Relaxed structures: ZnW17N18

A second Zn atom was put on W sites at different distances from the first, in Zn-doped WN. All runs used one cell of 36 atoms, in which the atoms and the lattice relaxed.

ZnW17N18 (R3m), relaxed in r2SCAN:
{"group": "R3m", "cell": {"a": 8.555, "c": 17.362}, "sites": [["N", "9b", 0.1066, 0.5533, 0.7518], ["N", "9b", 0.1079, 0.5539, 0.5789], ["N", "9b", 0.1084, 0.5542, 0.2518], ["N", "9b", 0.1096, 0.2192, 0.2462], ["N", "9b", 0.1106, 0.2212, 0.4238], ["N", "9b", 0.1111, 0.2222, 0.7483], ["W", "3a", 0, 0, 0.1606], ["W", "3a", 0, 0, 0.3266], ["W", "3a", 0, 0, 0.5008], ["W", "3a", 0, 0, 0.6649], ["W", "3a", 0, 0, 0.8333], ["W", "18c", 0.0001, 0.3331, 0.8342], ["W", "18c", 0.0024, 0.3416, 0.0016], ["Zn", "3a", 0, 0, 0.9964]]}

ZnW17N18 (R3m), relaxed in PBEsol:
{"group": "R3m", "cell": {"a": 8.529, "c": 17.225}, "sites": [["N", "9b", 0.1075, 0.5537, 0.7523], ["N", "9b", 0.1083, 0.5542, 0.579], ["N", "9b", 0.1097, 0.5548, 0.2516], ["N", "9b", 0.1102, 0.2203, 0.4208], ["N", "9b", 0.1102, 0.2204, 0.2483], ["N", "9b", 0.1103, 0.5552, 0.415], ["W", "3a", 0, 0, 0.163], ["W", "3a", 0, 0, 0.3307], ["W", "3a", 0, 0, 0.5009], ["W", "3a", 0, 0, 0.6665], ["W", "3a", 0, 0, 0.8338], ["W", "18c", 0.0005, 0.3336, 0.167], ["W", "18c", 0.0008, 0.3374, 0.0007], ["Zn", "3a", 0, 0, 0.9981]]}

ZnW8N9 (R3m), close pair, relaxed in r2SCAN:
{"group": "R3m", "cell": {"a": 8.581, "c": 17.188}, "sites": [["N", "9b", 0.0979, 0.549, 0.915], ["N", "9b", 0.1092, 0.5546, 0.5839], ["N", "9b", 0.1094, 0.5547, 0.7457], ["N", "9b", 0.1097, 0.2195, 0.5853], ["N", "9b", 0.1104, 0.2207, 0.7531], ["N", "9b", 0.1108, 0.2217, 0.4176], ["W", "3a", 0, 0, 0.0014], ["W", "3a", 0, 0, 0.4959], ["W", "3a", 0, 0, 0.6667], ["W", "3a", 0, 0, 0.8355], ["W", "18c", 0.0006, 0.3361, 0.3339], ["W", "18c", 0.0011, 0.3389, 0.1668], ["Zn", "3a", 0, 0, 0.1729], ["Zn", "3a", 0, 0, 0.3214]]}

ZnW8N9 (R3m), close pair, relaxed in PBEsol:
{"group": "R3m", "cell": {"a": 8.546, "c": 17.121}, "sites": [["N", "9b", 0.0971, 0.5485, 0.5818], ["N", "9b", 0.1088, 0.5544, 0.2506], ["N", "9b", 0.1093, 0.5546, 0.4126], ["N", "9b", 0.1099, 0.2198, 0.2515], ["N", "9b", 0.1104, 0.2208, 0.4197], ["N", "9b", 0.111, 0.222, 0.0843], ["W", "3a", 0, 0, 0.1628], ["W", "3a", 0, 0, 0.3331], ["W", "3a", 0, 0, 0.502], ["W", "3a", 0, 0, 0.668], ["W", "18c", 0.0009, 0.336, 0.0006], ["W", "18c", 0.0011, 0.3384, 0.8334], ["Zn", "3a", 0, 0, 0.8396], ["Zn", "3a", 0, 0, 0.9884]]}

ZnW8N9 (Cc), middle pair, relaxed in r2SCAN:
{"group": "Cc", "cell": {"a": 12.489, "b": 8.554, "c": 7.601, "beta": 116.05}, "sites": [["N", "4a", 0.0533, 0.417, 0.1958], ["N", "4a", 0.0598, 0.2537, 0.6926], ["N", "4a", 0.0605, 0.0849, 0.1905], ["N", "4a", 0.2183, 0.4168, 0.0264], ["N", "4a", 0.2216, 0.0833, 0.0285], ["N", "4a", 0.2252, 0.2531, 0.5225], ["N", "4a", 0.3851, 0.0832, 0.8686], ["N", "4a", 0.3873, 0.2489, 0.3653], ["N", "4a", 0.3884, 0.4122, 0.8591], ["W", "4a", 0.0835, 0.0856, 0.5046], ["W", "4a", 0.0838, 0.4176, 0.4983], ["W", "4a", 0.0838, 0.2507, 0.0009], ["W", "4a", 0.2494, 0.0846, 0.3346], ["W", "4a", 0.2504, 0.2502, 0.8348], ["W", "4a", 0.2512, 0.4163, 0.3273], ["W", "4a", 0.415, 0.0789, 0.1683], ["W", "4a", 0.4154, 0.2502, 0.6655], ["Zn", "4a", 0.418, 0.418, 0.1665]]}

ZnW8N9 (Cc), middle pair, relaxed in PBEsol:
{"group": "Cc", "cell": {"a": 12.439, "b": 8.521, "c": 7.567, "beta": 116.03}, "sites": [["N", "4a", 0.0537, 0.4171, 0.1953], ["N", "4a", 0.0596, 0.2538, 0.6926], ["N", "4a", 0.0604, 0.0851, 0.1906], ["N", "4a", 0.2182, 0.417, 0.026], ["N", "4a", 0.2216, 0.0836, 0.0285], ["N", "4a", 0.225, 0.253, 0.5232], ["N", "4a", 0.3855, 0.0833, 0.868], ["N", "4a", 0.3874, 0.2488, 0.3657], ["N", "4a", 0.3884, 0.4121, 0.8593], ["W", "4a", 0.0834, 0.0854, 0.5043], ["W", "4a", 0.0835, 0.2507, 0.0004], ["W", "4a", 0.0837, 0.4173, 0.498], ["W", "4a", 0.2494, 0.0843, 0.3349], ["W", "4a", 0.2504, 0.2503, 0.8348], ["W", "4a", 0.2512, 0.4164, 0.3276], ["W", "4a", 0.4152, 0.0794, 0.1681], ["W", "4a", 0.4156, 0.25, 0.6659], ["Zn", "4a", 0.4179, 0.4181, 0.1667]]}

ZnW8N9 (R3m), far pair, relaxed in r2SCAN:
{"group": "R3m", "cell": {"a": 8.556, "c": 17.281}, "sites": [["N", "9b", 0.1067, 0.5533, 0.0849], ["N", "9b", 0.1086, 0.5543, 0.9143], ["N", "9b", 0.1089, 0.5545, 0.2446], ["N", "9b", 0.1103, 0.5551, 0.4223], ["N", "9b", 0.1106, 0.2213, 0.0842], ["N", "9b", 0.1108, 0.2216, 0.9164], ["W", "3a", 0, 0, 0.1694], ["W", "3a", 0, 0, 0.4982], ["W", "3a", 0, 0, 0.8319], ["W", "3a", 0, 0, 0.9998], ["W", "18c", 0.0007, 0.3339, 0.8334], ["W", "18c", 0.001, 0.3312, 0.0003], ["Zn", "3a", 0, 0, 0.3342], ["Zn", "3a", 0, 0, 0.6642]]}

ZnW8N9 (R3m), far pair, relaxed in PBEsol:
{"group": "R3m", "cell": {"a": 8.523, "c": 17.205}, "sites": [["N", "9b", 0.1062, 0.5531, 0.7517], ["N", "9b", 0.1083, 0.5542, 0.581], ["N", "9b", 0.1088, 0.5544, 0.9113], ["N", "9b", 0.1099, 0.5549, 0.0888], ["N", "9b", 0.1108, 0.2217, 0.7508], ["N", "9b", 0.1109, 0.2218, 0.5833], ["W", "3a", 0, 0, 0.1649], ["W", "3a", 0, 0, 0.4988], ["W", "3a", 0, 0, 0.6665], ["W", "3a", 0, 0, 0.8358], ["W", "18c", 0.0005, 0.3316, 0.6669], ["W", "18c", 0.0008, 0.3338, 0.5001], ["Zn", "3a", 0, 0, 0.0009], ["Zn", "3a", 0, 0, 0.3311]]}
